Relaxed structures: TiZn3

In TiZn3, every Ti atom was replaced by Mn or Zr. Each began in the structure of TiZn3, and the atoms and the lattice relaxed within its symmetry.

TiZn3 (Pm-3m), relaxed in WC (Quantum ESPRESSO):
{"group": "Pm-3m", "cell": {"a": 3.852}, "sites": [["Ti", "1a", 0, 0, 0], ["Zn", "3c", 0, 0.5, 0.5]]}

MnZn3 (Pm-3m), spin-polarized, not the ground state, relaxed in LDA (CP2K):
{"group": "Pm-3m", "cell": {"a": 3.695}, "sites": [["Mn", "1a", 0, 0, 0], ["Zn", "3c", 0, 0.5, 0.5]]}

ZrZn3 (Pm-3m), relaxed in LDA (CP2K):
{"group": "Pm-3m", "cell": {"a": 3.962}, "sites": [["Zn", "3c", 0, 0.5, 0.5], ["Zr", "1a", 0, 0, 0]]}

ZrZn3 (Pm-3m), held on the lattice of TiZn3, relaxed in PBEsol (VASP):
{"group": "Pm-3m", "cell": {"a": 3.859}, "sites": [["Zn", "3c", 0, 0.5, 0.5], ["Zr", "1a", 0, 0, 0]]}

ZrZn3 (Pm-3m), held on the lattice of TiZn3, relaxed in LDA (CP2K):
{"group": "Pm-3m", "cell": {"a": 3.813}, "sites": [["Zn", "3c", 0, 0.5, 0.5], ["Zr", "1a", 0, 0, 0]]}
